Relaxed structures: Ga2ScN3

In Ga2ScN3, one N atom in 24 (next to 3 Ga and 1 Sc) was replaced by C, Si or As. All runs used one cell of 48 atoms, in which the atoms and the lattice relaxed.

C substituting for N (next to 3 Ga and 1 Sc) in Ga2ScN3 (P63mc), 1 in 24, spin-polarized, relaxed in PBE:
{"group": "P3m1", "cell": {"a": 6.658, "c": 15.968}, "sites": [["C", "1a", 0, 0, 0.5274], ["Ga", "1a", 0, 0, 0.337], ["Ga", "1a", 0, 0, 0.9977], ["Ga", "1c", "2/3", "1/3", 0.498], ["Ga", "1c", "2/3", "1/3", 0.8363], ["Ga", "3d", 0.0001, 0.5, 0.9974], ["Ga", "3d", 0.1665, 0.333, 0.8365], ["Ga", "3d", 0.1695, 0.3391, 0.4986], ["Ga", "3d", 0.5004, 0.0008, 0.3366], ["N", "1a", 0, 0, 0.2136], ["N", "1a", 0, 0, 0.8733], ["N", "1c", "2/3", "1/3", 0.0354], ["N", "1c", "2/3", "1/3", 0.3734], ["N", "1c", "2/3", "1/3", 0.7132], ["N", "3d", 0, 0.5, 0.8729], ["N", "3d", 0.0007, 0.5003, 0.5359], ["N", "3d", 0.1658, 0.3316, 0.7133], ["N", "3d", 0.1667, 0.3334, 0.0356], ["N", "3d", 0.1672, 0.3344, 0.3726], ["N", "3d", 0.5001, 0.0002, 0.2134], ["Sc", "1a", 0, 0, 0.6688], ["Sc", "1c", "2/3", "1/3", 0.1695], ["Sc", "3d", 0.1666, 0.3332, 0.1699], ["Sc", "3d", 0.5001, 0.0001, 0.6694]]}

Si substituting for N (next to 3 Ga and 1 Sc) in Ga2ScN3 (P63mc), 1 in 24, relaxed in PBE:
{"group": "P3m1", "cell": {"a": 6.673, "c": 16.264}, "sites": [["Ga", "1a", 0, 0, 0.3332], ["Ga", "1a", 0, 0, 0.9952], ["Ga", "1c", "2/3", "1/3", 0.492], ["Ga", "1c", "2/3", "1/3", 0.8358], ["Ga", "3d", 0.1752, 0.3503, 0.8414], ["Ga", "3d", 0.176, 0.352, 0.4881], ["Ga", "3d", 0.5006, 0.0013, 0.3301], ["Ga", "3d", 0.5011, 0.0022, 0.9997], ["N", "1a", 0, 0, 0.2113], ["N", "1a", 0, 0, 0.8694], ["N", "1c", "2/3", "1/3", 0.037], ["N", "1c", "2/3", "1/3", 0.368], ["N", "1c", "2/3", "1/3", 0.7138], ["N", "3d", 0.0002, 0.5001, 0.2092], ["N", "3d", 0.0009, 0.5005, 0.5305], ["N", "3d", 0.1655, 0.3309, 0.0349], ["N", "3d", 0.1687, 0.3374, 0.3657], ["N", "3d", 0.1771, 0.3541, 0.721], ["N", "3d", 0.5019, 0.0037, 0.8783], ["Sc", "1a", 0, 0, 0.719], ["Sc", "1c", "2/3", "1/3", 0.1677], ["Sc", "3d", 0.0016, 0.5008, 0.6664], ["Sc", "3d", 0.166, 0.332, 0.1674], ["Si", "1a", 0, 0, 0.5592]]}

As substituting for N (next to 3 Ga and 1 Sc) in Ga2ScN3 (P63mc), 1 in 24, relaxed in PBE:
{"group": "P3m1", "cell": {"a": 6.694, "c": 16.174}, "sites": [["As", "1a", 0, 0, 0.5566], ["Ga", "1a", 0, 0, 0.3337], ["Ga", "1a", 0, 0, 0.9951], ["Ga", "1c", "2/3", "1/3", 0.4926], ["Ga", "1c", "2/3", "1/3", 0.8356], ["Ga", "3d", 0.1749, 0.3499, 0.8409], ["Ga", "3d", 0.1787, 0.3574, 0.4898], ["Ga", "3d", 0.5005, 0.001, 0.3311], ["Ga", "3d", 0.5011, 0.0022, 0.9997], ["N", "1a", 0, 0, 0.2113], ["N", "1a", 0, 0, 0.8683], ["N", "1c", "2/3", "1/3", 0.0371], ["N", "1c", "2/3", "1/3", 0.3681], ["N", "1c", "2/3", "1/3", 0.7131], ["N", "3d", 0.0005, 0.5003, 0.2094], ["N", "3d", 0.0019, 0.501, 0.5304], ["N", "3d", 0.1654, 0.3308, 0.0346], ["N", "3d", 0.1682, 0.3364, 0.3667], ["N", "3d", 0.1765, 0.3529, 0.72], ["N", "3d", 0.5017, 0.0035, 0.8777], ["Sc", "1a", 0, 0, 0.7165], ["Sc", "1c", "2/3", "1/3", 0.1686], ["Sc", "3d", 0.0017, 0.5008, 0.6663], ["Sc", "3d", 0.166, 0.3321, 0.1679]]}
